CrPd2NiB2 (C222)

The starting structure is that of MgNi3B2 (P6422), with Mg replaced by Cr, and the Ni on one of its sites replaced by Pd.

Method
VASP relaxed the atoms and the lattice in PBE, with PBE PAW potentials (B, Cr_pv, Ni_pv, Pd), a 520 eV cutoff, Gaussian smearing of 0.1 eV and 6×6×3 k-points along the computed cell's own vectors. The spins are collinear and spin–orbit coupling is left out, so no moment has an orbital part. An atom's moment is the part within a sphere round it, so the atoms' moments needn't add up to the cell's. In a test, such moments on V to Ni lay typically 0.2 to 0.4 μB from measured ordered moments. In a test, a search of spin orders like the one below ended with antiparallel spins for three in four known antiferromagnets, and with parallel ones for seven in eight ferromagnets.

Computing times, on virtual CPUs of a shared Intel Xeon server
Method | k-points | Work | Runs | Total CPU time
PBE (VASP) | 6×6×3 | 1 cell of 18 atoms, relaxed | 13 | 4.4 h
A total includes any relaxation, mostly from another method's geometry, and further runs for band edges, spin states, other properties or references, whose cells and meshes can differ.

A machine-learned potential finds that the relaxed structure, once disturbed, distorts and gains about 38 meV per atom or more. The PBE formation energy is against the pure elements, each relaxed by the same method, and has no fitted corrections. In a test on known compounds, such values lay typically 0.05 eV per atom from measured enthalpies, and over 0.18 in one case of ten. It doesn't show whether the crystal is stable against other compounds.

Structure
The crystal is orthorhombic (C222). Its 18-atom cell in JSON:
{"lattice_angstrom": [[5.0627, -0.1116, 0.0], [-2.628, 4.5519, 0.0], [0.0, 0.0, 9.3122]], "species": ["B", "B", "B", "B", "B", "B", "Cr", "Cr", "Cr", "Ni", "Ni", "Ni", "Pd", "Pd", "Pd", "Pd", "Pd", "Pd"], "fractional": [[0.6427, 0.1902, 0.9739], [0.7759, 0.388, 0.3333], [0.2241, 0.612, 0.3333], [0.6427, 0.4525, 0.6928], [0.3573, 0.5475, 0.6928], [0.3573, 0.8098, 0.9739], [0.0, 0.0, 0.6355], [0.0, 0.0, 0.0312], [0.0, 0.0, 0.3333], [0.0, 0.5, 0.8333], [0.5, 0.5, 0.2002], [0.5, 0.0, 0.4665], [0.5, 0.0, 0.7577], [0.5, 0.5, 0.909], [0.5, 0.5, 0.472], [0.0, 0.5, 0.1137], [0.5, 0.0, 0.1947], [0.0, 0.5, 0.553]]}

Spin moments in μB, in the same order of atoms:
PBE: −0.02 0.02 0.02 −0.02 −0.02 −0.02 3.52 3.52 −3.34 0.15 −0.01 −0.01 0.05 0.05 0.01 0.04 0.01 0.04

Results
Net spin moment of the 18-atom cell: PBE gives 4.32 μB
Formation energy: PBE gives 0.002 eV/atom
Volume: PBE gives 11.77 Å³ per atom

In PBE the state given has antiparallel spins that don't cancel, and no gap or one of under 0.1 eV. Its spins started with sizes of 3 μB on Cr. The crystal was first relaxed from a start with parallel spins, and one other pattern of signs was then tried at that geometry. That lay 122 meV per atom of Cr below the first state, so it was relaxed in its turn and is the one given. The first had parallel spins, with a net moment of 12.97 μB for this cell. An order that wasn't tried may lie lower. The relaxation kept the symmetry of the atoms and their starting spins. Any distortions of under 0.02 Å were then averaged out. The crystal started in the space group P6422 and ended in C222. That change may belong to this one state at 0 K, and need not be seen in a sample.